Lu2CoGa8 (P4/mmm)

The starting structure is Materials Project mp-1103541.

Method
VASP relaxed the atoms and the lattice in PBE, with PBE PAW potentials (Co, Ga_d, Lu_3), a 520 eV cutoff, Gaussian smearing of 0.1 eV and 6×6×3 k-points along the computed cell's own vectors. The spins are collinear and spin–orbit coupling is left out, so no moment has an orbital part. An atom's moment is the part within a sphere round it, so the atoms' moments needn't add up to the cell's.

Computing times, on virtual CPUs of a shared server
Method | k-points | Work | Runs | Total CPU time
PBE (VASP) | 6×6×3 | 1 cell of 11 atoms, relaxed | 7 | 4.8 h
A total includes any relaxation, mostly from another method's geometry, and further runs for band edges, spin states, other properties or references, whose cells and meshes can differ.

The PBE formation energy is against the pure elements, each relaxed by the same method, and has no fitted corrections. In a test on known compounds, such values lay typically 0.05 eV per atom from measured enthalpies, and over 0.18 in one case of ten. It doesn't show whether the crystal is stable against other compounds.

Results
Property | Method and value
Net spin moment of the 11-atom cell | PBE gives 0.00 μB
Formation energy | PBE gives −0.453 eV/atom
Volume | PBE gives 17.66 Å³ per atom

In PBE the state given has no atom with a moment of 0.1 μB or more, and no gap or one of under 0.1 eV. Its spins started with sizes of 2.5 μB on Co. The crystal was first relaxed from a start with parallel spins, and two other patterns of signs were then tried at that geometry. Both ended with much the same moments as the first. An order that wasn't tried may lie lower. The relaxation kept the symmetry of the atoms and their starting spins. Any distortions of under 0.02 Å were then averaged out.

Structure
The crystal is tetragonal (P4/mmm). Its 11-atom cell in extended XYZ format, in Å:
11
Lattice="4.2016 0 0 0 4.2016 0 0 0 11.0046" pbc="T T T"
Co 0 0 0
Ga 2.101 0 9.712
Ga 0 2.101 9.712
Ga 2.101 0 1.293
Ga 0 2.101 1.293
Ga 2.101 0 5.502
Ga 0 2.101 5.502
Ga 2.101 2.101 7.627
Ga 2.101 2.101 3.378
Lu 0 0 7.638
Lu 0 0 3.366

Spin moments in μB, in the same order of atoms:
PBE: 0.00 0.00 0.00 0.00 0.00 0.00 0.00 0.00 0.00 0.00 0.00

Experiment
The measured lattice constant a is 4.181 Å (Joshi et al., 2008), while PBE gives 4.202 Å. The measured lattice constant c is 10.903 Å (Joshi et al., 2008), while PBE gives 11.005 Å.